Relaxed structures: MoNbAs3

In MoNbAs3, a fraction x of the Nb atoms was replaced by Ta. Every composition used one cell of 10 atoms with 2 of these sites, and the atoms and the lattice relaxed.

Mo2TaNbAs6 (Cm), relaxed in PBEsol:
{"group": "Cm", "cell": {"a": 13.682, "b": 3.239, "c": 9.884, "beta": 125.83}, "sites": [["As", "2a", 0.0816, 0.5, 0.3085], ["As", "2a", 0.1031, 0, 0.6286], ["As", "2a", 0.1294, 0, 0.0401], ["As", "2a", 0.371, 0.5, 0.9597], ["As", "2a", 0.3964, 0.5, 0.3703], ["As", "2a", 0.4183, 0, 0.6933], ["Mo", "2a", 0.1505, 0.5, 0.8644], ["Mo", "2a", 0.3495, 0, 0.1349], ["Nb", "2a", 0.2474, 0, 0.3663], ["Ta", "2a", 0.2529, 0.5, 0.634]]}

MoTaAs3 (C2/m), relaxed in r2SCAN:
{"group": "C2/m", "cell": {"a": 13.88, "b": 3.312, "c": 10.01, "beta": 126.77}, "sites": [["As", "4i", 0.0873, 0.5, 0.3106], ["As", "4i", 0.104, 0, 0.6298], ["As", "4i", 0.1333, 0, 0.0382], ["Mo", "4i", 0.1491, 0.5, 0.8636], ["Ta", "4i", 0.2479, 0, 0.3627]]}

MoTaAs3 (C2/m), relaxed in PBEsol:
{"group": "C2/m", "cell": {"a": 13.669, "b": 3.243, "c": 9.875, "beta": 125.8}, "sites": [["As", "4i", 0.0819, 0.5, 0.3076], ["As", "4i", 0.1034, 0, 0.6293], ["As", "4i", 0.1293, 0, 0.0406], ["Mo", "4i", 0.1505, 0.5, 0.8649], ["Ta", "4i", 0.2474, 0, 0.3663]]}
